InSc2Zr (P4/mmm)

This crystal was derived from MgSc2Zr (P4/mmm) by replacing Mg by In.

How was it computed?
We optimised the atoms and lattice with plane-wave r2SCAN in our DFT code, keeping the symmetry. For comparison we relaxed it with PBEsol (our DFT code).

Computing times, on virtual CPUs of a shared AMD EPYC server
Method | k-points | One run
r2SCAN (our DFT code) | 11×11×4 | 23 s on 1 CPU
PBEsol (our DFT code) | 11×11×4 | 15 s on 1 CPU
r2SCAN+SOC (VASP) | 11×11×4 | not given
HSE06 (our DFT code) | 9×9×3 | 38 s on 2 CPUs
HSE12s+SOC (our DFT code) | 9×9×3 | 86 s on 8 CPUs
One run is the wall time to compute the 4-atom cell from scratch, at fixed geometry with those k-points, plus any analysis of its bands, orbitals and charges, which differs between methods.

The plasma energy is the unscreened one, from the bands' slopes on the Fermi surface, which was sampled on a fine grid of its own, and not on the k-mesh. It is not the plasmon's energy, which is shifted by transitions between bands. Among metals that have been measured, Drude fits to optical data mostly come within 10% of such values for simple and noble metals. They are up to about 40% lower for transition metals and their compounds, and lower still for strongly correlated ones. The mean over directions is a root mean square, and can be far from the value in any one direction: here the values in the basal plane and along c differ by a factor of up to 1.7. The resistivity is only the part that phonons cause in a perfect, ordered crystal, by the Boltzmann equation with harmonic phonons and no thermal expansion. In tests, half of 74 compounds measured 1.1 to 2 times r2SCAN's value, or 1.2 to 2.1 times PBEsol's, in part from their defects. A quarter measured more, carbides often several times as much, and a few about a third less than was computed. The mean over directions is the inverse of the mean conductivity, and is near a polycrystal's value.

Where are the atoms?
Tetragonal, P4/mmm (No. 123), with a = 3.343 Å, c = 8.282 Å
In 1c (1/2, 1/2, 0)
Sc 2g (0, 0, 0.242)
Zr 1d (1/2, 1/2, 1/2)

What is known of its stability?
At 0 K, r2SCAN finds no imaginary vibration in a supercell of 128 atoms.

What does the calculation predict?
Formation energy (eV/atom): r2SCAN gives −0.314, PBEsol gives −0.281
Volume per atom (Å³): r2SCAN gives 23.15, PBEsol gives 22.28
Resistivity from phonons at 300 K (mean over directions), in μΩ cm: r2SCAN gives 42.5, PBEsol gives 41.7
Drude plasma energy (mean over directions), in eV: r2SCAN gives 3.77, PBEsol gives 3.68

It has no band gap in r2SCAN, and the states at the Fermi level are mainly Sc d and Zr d. It has none in HSE06 or HSE12s+SOC either.